Relaxed structures: Cd3Hg2S5

One point defect at a time was put into Cd3Hg2S5: Cd vacancy (site 3 of 3); S-on-Hg antisite (site 1 of 2); S-on-Hg antisite (site 2 of 2). The perfect cell has 30 atoms. Its lattice was held, and the atoms relaxed.

A neutral Cd vacancy (site 3 of 3) in Cd3Hg2S5 (R3m), 30-atom cell, spin-polarized, relaxed in r2SCAN:
29
Lattice="0 -7.2295 0 -6.2609 3.6147 0 2.087 -1.2049 -16.9972" pbc="T T T"
Hg 0.001 -4.705 -16.919
Hg -1.988 -1.262 -16.919
Hg 1.988 -1.263 -16.919
S -4.173 -2.411 -16.146
S -2.086 1.205 -16.146
S 0 -2.41 -15.919
Cd -2.085 -6.023 -13.541
Cd -4.174 -2.412 -13.541
S -2.035 -3.585 -12.835
S 0 -0.06 -12.835
S -4.22 0.027 -12.833
Hg -0.002 -7.22 -10.363
Hg -2.097 -3.618 -10.363
Hg -4.167 -0.004 -10.36
S -0.001 -4.815 -9.353
S -2.084 -1.207 -9.351
S -4.179 2.408 -9.353
Cd -4.173 -4.819 -6.803
Cd 0 -4.821 -6.803
Cd -2.089 -1.204 -6.799
S -2.087 -6.023 -5.936
S -4.175 -2.41 -5.936
S 0.001 -2.41 -5.94
Cd -2.087 -6.023 -3.37
Cd -4.175 -2.41 -3.37
Cd 0.001 -2.41 -3.373
S -2.087 -3.611 -2.529
S -4.172 -0.001 -2.529
S -0.003 -0.002 -2.529

A neutral Cd vacancy (site 3 of 3) in Cd3Hg2S5 (R3m), 30-atom cell, spin-polarized, relaxed in PBEsol:
29
Lattice="0 -7.1644 0 -6.2045 3.5822 0 2.0682 -1.1941 -16.8429" pbc="T T T"
Hg 0 -4.667 -16.759
Hg -1.975 -1.248 -16.761
Hg 1.973 -1.249 -16.759
S -4.136 -2.388 -15.988
S -2.068 1.194 -15.988
S -0.001 -2.388 -15.759
Cd -2.067 -5.97 -13.399
Cd -4.136 -2.389 -13.399
S -1.999 -3.543 -12.728
S 0 -0.08 -12.728
S -4.203 0.038 -12.727
Hg -0.001 -7.151 -10.27
Hg -2.081 -3.588 -10.27
Hg -4.124 -0.007 -10.269
S 0 -4.771 -9.28
S -2.063 -1.197 -9.277
S -4.141 2.385 -9.28
Cd -4.135 -4.776 -6.75
Cd 0 -4.778 -6.75
Cd -2.069 -1.193 -6.745
S -2.068 -5.969 -5.887
S -4.137 -2.389 -5.887
S 0.001 -2.389 -5.89
Cd -2.068 -5.969 -3.342
Cd -4.138 -2.389 -3.342
Cd 0 -2.388 -3.344
S -2.068 -3.579 -2.5
S -4.134 -0.001 -2.501
S -0.003 -0.002 -2.5

A neutral S-on-Hg antisite (site 1 of 2) in Cd3Hg2S5 (R3m), 30-atom cell, relaxed in r2SCAN:
30
Lattice="0 -7.2295 0 -6.2609 3.6147 0 2.087 -1.2049 -16.9972" pbc="T T T"
S 1.827 -1.055 -16.174
S -1.939 1.119 -16.179
S 1.899 -6.195 -15.934
S 0.053 -2.162 -15.934
Cd -2.071 1.195 -13.674
Cd -4.274 -2.383 -13.377
Cd -0.073 -2.337 -13.377
S -2.149 -3.636 -12.781
S -4.187 0.064 -12.781
S -0.081 0.047 -12.597
Hg -2.089 -3.669 -10.23
Hg -4.128 0.028 -10.23
Hg -0.05 0.029 -10.028
S 0.023 -4.767 -9.34
S -2.121 -1.252 -9.34
S -4.184 2.416 -9.344
Cd 0.025 -4.802 -6.805
Cd -2.089 -1.235 -6.805
Cd -4.182 2.414 -6.814
S -2.079 1.2 -6.086
S -4.174 -2.418 -5.995
S 0.008 -2.406 -5.995
Cd -1.949 1.125 -3.576
Cd -4.282 -2.525 -3.452
Cd 0.045 -2.259 -3.452
S -2.043 -3.618 -2.796
S -4.149 -0.037 -2.796
S -0.02 0.011 -2.5
Hg -2.048 -4.044 -0.406
Hg -3.783 0.181 -0.406

A neutral S-on-Hg antisite (site 1 of 2) in Cd3Hg2S5 (R3m), 30-atom cell, relaxed in PBEsol:
30
Lattice="0 -7.1644 0 -6.2045 3.5822 0 2.0682 -1.1941 -16.8429" pbc="T T T"
S 1.878 -1.084 -16.049
S -1.932 1.115 -16.025
S -4.256 -2.554 -15.825
S 0.084 -2.201 -15.825
Cd -2.072 1.196 -13.532
Cd -4.234 -2.354 -13.292
Cd -0.079 -2.321 -13.292
S -2.135 -3.592 -12.658
S -4.161 0.063 -12.658
S -0.079 0.045 -12.516
Hg -2.082 -3.61 -10.124
Hg -4.119 0.026 -10.124
Hg -0.044 0.025 -9.974
S 0.005 -4.73 -9.257
S -2.106 -1.221 -9.257
S -4.153 2.398 -9.258
Cd 0.018 -4.762 -6.741
Cd -2.072 -1.216 -6.741
Cd -4.15 2.396 -6.748
S -2.068 1.194 -6.017
S -4.138 -2.392 -5.937
S 0.002 -2.385 -5.937
Cd -1.941 1.121 -3.526
Cd -4.251 -2.495 -3.416
Cd 0.035 -2.235 -3.416
S -2.034 -3.58 -2.757
S -4.121 -0.03 -2.757
S -0.025 0.015 -2.453
Hg -2.004 -4 -0.372
Hg -3.743 0.154 -0.372

A neutral S-on-Hg antisite (site 2 of 2) in Cd3Hg2S5 (R3m), 30-atom cell, relaxed in r2SCAN:
30
Lattice="0 -7.2295 0 -6.2609 3.6147 0 2.087 -1.2049 -16.9972" pbc="T T T"
S 0.006 -2.413 -16.274
S -4.165 -2.41 -16.174
S -2.083 1.197 -16.174
Cd 0.14 -2.49 -13.768
Cd -4.127 -2.26 -13.631
Cd -2.193 1.09 -13.631
S 0.045 -7.234 -12.984
S -2.06 -3.652 -12.984
S -4.194 0.012 -12.689
Hg -1.703 -3.427 -10.592
Hg 0.029 -0.426 -10.592
S -1.931 -1.295 -9.354
S -4.423 0.144 -9.367
S 0.059 -4.579 -9.14
S -4.353 2.239 -9.14
Cd -2.079 -1.209 -6.846
Cd -0.069 -4.763 -6.59
Cd -4.258 2.441 -6.59
S -4.186 -2.351 -5.951
S -2.144 1.186 -5.951
S -0.069 -2.37 -5.811
Cd -4.167 -2.389 -3.407
Cd -2.102 1.189 -3.407
Cd -0.037 -2.389 -3.286
S 0.002 -7.19 -2.589
S -2.12 -3.636 -2.589
S -4.188 0.008 -2.593
Hg -2.083 -3.651 -0.031
Hg -6.228 -3.6 -0.031
Hg -4.189 0.009 -0.042

A neutral S-on-Hg antisite (site 2 of 2) in Cd3Hg2S5 (R3m), 30-atom cell, relaxed in PBEsol:
30
Lattice="0 -7.1644 0 -6.2045 3.5822 0 2.0682 -1.1941 -16.8429" pbc="T T T"
S 0.002 -2.389 -16.109
S -4.131 -2.39 -16.026
S -2.064 1.19 -16.026
Cd 0.132 -2.464 -13.62
Cd -4.096 -2.239 -13.505
Cd -2.177 1.085 -13.505
S 0.038 -7.165 -12.853
S -2.048 -3.615 -12.853
S -4.157 0.012 -12.549
Hg -1.691 -3.421 -10.465
Hg 0.049 -0.408 -10.465
S -1.938 -1.269 -9.271
S -4.331 0.113 -9.304
S 0.077 -4.59 -9.085
S -4.259 2.228 -9.085
Cd -2.076 -1.189 -6.777
Cd -0.075 -4.72 -6.557
Cd -4.222 2.426 -6.557
S -4.159 -2.327 -5.899
S -2.132 1.184 -5.899
S -0.071 -2.347 -5.785
Cd -4.137 -2.367 -3.376
Cd -2.087 1.184 -3.376
Cd -0.035 -2.368 -3.278
S -0.005 -7.129 -2.566
S -2.102 -3.596 -2.566
S -4.154 0.01 -2.566
Hg -6.179 -3.572 -0.029
Hg -2.064 -3.609 -0.029
Hg -4.153 0.009 -0.034
